Relaxed structures: Cu2ZnSnSe4

The amount of Rh in Cu2ZnSnSe4 was varied, by putting it in place of one Cu atom in cells of 40 and 16 atoms. In each cell the atoms and the lattice relaxed.

Rh substituting for Cu in Cu2ZnSnSe4 (I-42m), 10% Rh, spin-polarized, relaxed in r2SCAN:
{"group": "I-4", "cell": {"a": 12.705, "c": 11.528}, "sites": [["Cu", "2d", 0, 0.5, 0.75], ["Cu", "8g", 0.0983, 0.7974, 0.2487], ["Cu", "8g", 0.1002, 0.8022, 0.7501], ["Rh", "2c", 0, 0.5, 0.25], ["Se", "8g", 0.0443, 0.6529, 0.1277], ["Se", "8g", 0.0475, 0.1457, 0.3674], ["Se", "8g", 0.053, 0.1537, 0.8642], ["Se", "8g", 0.0554, 0.6493, 0.6365], ["Se", "8g", 0.2412, 0.2534, 0.1362], ["Sn", "2a", 0, 0, 0], ["Sn", "8g", 0.1014, 0.2985, 0.5048], ["Zn", "2b", 0, 0, 0.5], ["Zn", "8g", 0.1016, 0.2997, 0.9959]]}

Rh substituting for Cu in Cu2ZnSnSe4 (I-42m), 10% Rh, spin-polarized, relaxed in PBEsol (doubtful):
{"group": "I-4", "cell": {"a": 12.647, "c": 11.399}, "sites": [["Cu", "2d", 0, 0.5, 0.75], ["Cu", "8g", 0.0986, 0.8026, 0.7496], ["Cu", "8g", 0.0986, 0.7968, 0.2483], ["Rh", "2c", 0, 0.5, 0.25], ["Se", "8g", 0.0418, 0.6513, 0.1325], ["Se", "8g", 0.0467, 0.1441, 0.3648], ["Se", "8g", 0.0541, 0.1556, 0.8634], ["Se", "8g", 0.0558, 0.649, 0.6376], ["Se", "8g", 0.2397, 0.2531, 0.1399], ["Sn", "2a", 0, 0, 0], ["Sn", "8g", 0.1026, 0.2986, 0.5038], ["Zn", "2b", 0, 0, 0.5], ["Zn", "8g", 0.1025, 0.3007, 0.9973]]}

Rh substituting for Cu in Cu2ZnSnSe4 (I-42m), 25% Rh, spin-polarized, relaxed in r2SCAN:
16
Lattice="-2.8936 2.8955 5.7053 2.8936 -2.8955 5.7053 5.6896 5.6922 0" pbc="T T T"
Cu 5.714 2.821 2.868
Rh 2.869 -0.025 3.062
Se 4.188 4.213 4.136
Se 1.38 1.578 4.179
Zn 2.848 2.863 5.707
Sn 0.001 5.735 5.707
Sn 5.639 5.698 5.707
Zn 2.792 8.571 5.707
Se 4.25 1.463 7.179
Se 7.178 4.18 7.179
Se -1.504 1.536 7.281
Se 1.455 4.205 7.281
Cu 2.869 -0.025 8.439
Cu 5.714 2.821 8.539
Se 4.347 4.325 9.841
Se 1.464 1.268 9.884

Rh substituting for Cu in Cu2ZnSnSe4 (I-42m), 25% Rh, spin-polarized, relaxed in PBEsol (doubtful):
16
Lattice="-2.8512 2.8246 5.7175 2.8512 -2.8246 5.7175 5.6879 5.6345 0" pbc="T T T"
Rh 2.848 -0.004 2.9
Cu 5.692 2.814 2.865
Se 4.177 4.153 4.13
Se 1.464 1.486 4.16
Zn 2.901 2.778 5.7
Zn 8.483 2.849 5.7
Sn 0.084 5.604 5.73
Sn 5.597 5.673 5.73
Se 1.461 -1.442 7.243
Se 4.234 1.434 7.243
Se -1.568 1.559 7.343
Se 1.561 4.083 7.343
Cu 5.692 2.814 8.538
Cu 2.848 -0.004 8.564
Se 4.355 4.298 9.848
Se 1.379 1.331 9.878
